Computed properties of Ag4AuSn (C2/m)

Ag4AuSn was derived from Ag5Sn (C2/m) by replacing 20% of the Ag by Au in an ordered pattern.

Method
r2SCAN: meta-GGA DFT (VASP), gave the structure
PBEsol: plane-wave DFT (VASP), relaxed for itself

Computing times, on virtual CPUs of a shared Intel Xeon server
Method | k-points | One run
r2SCAN (VASP) | 9×9×8 | 5.2 min on 2 CPUs
PBEsol (VASP) | 9×9×8 | 3.6 min on 1 CPU
mTASK (VASP) | 9×9×8 | 24 min on 2 CPUs
One run is the wall time to compute the 6-atom cell from scratch, at fixed geometry with those k-points, plus any analysis of its bands, orbitals and charges, which differs between methods.

Optical values are for the mean permittivity over polarisations, from direct transitions, broadened by 0.1 eV or more, and lack excitons, local fields and phonons. They have a k-mesh of their own (14×14×14), which can leave them a few per cent off. Free electrons have Gaussian fillings of 0.2 eV here, and an assumed damping of 0.1 eV. In tests on known metals, the reflectance of orange or red light was typically 5 points off, but up to 30 in coloured ones such as copper and gold. In tests on known crystals, the index and extinction at 193 nm were typically 0.1 off, and at times 0.6. The density of states is a broadened average over interpolated bands, and can be 20% or more from the value at the Fermi level itself.

Structure
The crystal is monoclinic (C2/m). Its primitive cell in POSCAR format:
Ag4AuSn
1.0
2.5816 -4.3993 -0.1521
2.5816 4.3993 -0.1521
-1.5912 0 4.9314
Au Ag Sn
1 4 1
Direct
0 0 0
0.6691 0.3309 0
0.3309 0.6691 0
0.8329 0.1671 0.5
0.1671 0.8329 0.5
0.5 0.5 0.5

Stability
Its r2SCAN energy of mixing from Ag5Sn and Au5Sn in the C2/m structure is −29 meV/atom.

Properties
Property | r2SCAN | PBEsol
Formation energy (eV/atom) | −0.015 | −0.055
Volume per atom (Å³) | 18.31 | 17.64
Reflectance at 589 nm (%) | 73.9 | 74.1
Refractive index at 589 nm | 1.56 | 1.47
Extinction coefficient at 193 nm | 1.47 | 1.52
Density of states within 0.4 eV of E_F (states/eV per atom) | 0.27 | 0.28

It has no band gap in r2SCAN.